Relaxed structures: AlAs

In AlAs, one As atom in 18 was replaced by S, Se or Sn. All runs used one cell of 36 atoms, in which the atoms and the lattice relaxed.

S substituting for As in AlAs (P63mc), 1 in 18, spin-polarized, relaxed in PBE (GPAW):
{"group": "R3m", "cell": {"a": 12.18, "c": 19.782}, "sites": [["Al", "3a", 0, 0, 0.0131], ["Al", "3a", 0, 0, 0.3473], ["Al", "3a", 0, 0, 0.6807], ["Al", "9b", 0.221, 0.1105, 0.1794], ["Al", "9b", 0.2217, 0.4433, 0.5156], ["Al", "9b", 0.2218, 0.1109, 0.5141], ["Al", "18c", 0.0003, 0.3344, 0.0146], ["As", "3a", 0, 0, 0.2215], ["As", "3a", 0, 0, 0.5557], ["As", "9b", 0.2206, 0.1103, 0.7234], ["As", "9b", 0.2216, 0.1108, 0.0531], ["As", "9b", 0.2217, 0.1109, 0.3887], ["As", "18c", 0.0013, 0.3338, 0.8888], ["S", "3a", 0, 0, 0.8885]]}

Se substituting for As in AlAs (P63mc), 1 in 18, spin-polarized, relaxed in PBE (GPAW):
{"group": "R3m", "cell": {"a": 12.222, "c": 19.833}, "sites": [["Al", "3a", 0, 0, 0.0185], ["Al", "3a", 0, 0, 0.3472], ["Al", "3a", 0, 0, 0.6809], ["Al", "9b", 0.2182, 0.4363, 0.5135], ["Al", "9b", 0.2216, 0.1108, 0.1799], ["Al", "9b", 0.2217, 0.1109, 0.5141], ["Al", "18c", 0.0002, 0.3327, 0.3479], ["As", "3a", 0, 0, 0.2214], ["As", "3a", 0, 0, 0.5556], ["As", "9b", 0.2216, 0.1108, 0.7221], ["As", "9b", 0.2217, 0.4433, 0.7208], ["As", "9b", 0.2217, 0.1108, 0.3886], ["As", "18c", 0.0001, 0.3321, 0.2222], ["Se", "3a", 0, 0, 0.8886]]}

Sn substituting for As in AlAs (P63mc), 1 in 18, spin-polarized, relaxed in PBE (GPAW):
{"group": "R3m", "cell": {"a": 12.177, "c": 20.147}, "sites": [["Al", "3a", 0, 0, 0.0215], ["Al", "3a", 0, 0, 0.3468], ["Al", "3a", 0, 0, 0.6803], ["Al", "9b", 0.2175, 0.4351, 0.509], ["Al", "9b", 0.2213, 0.4427, 0.8485], ["Al", "9b", 0.2222, 0.4444, 0.1802], ["Al", "18c", 0, 0.3316, 0.0133], ["As", "3a", 0, 0, 0.2225], ["As", "3a", 0, 0, 0.5556], ["As", "9b", 0.2209, 0.4419, 0.7255], ["As", "9b", 0.2209, 0.4419, 0.3861], ["As", "9b", 0.2222, 0.4443, 0.0557], ["As", "18c", 0.0011, 0.3342, 0.2227], ["Sn", "3a", 0, 0, 0.8922]]}
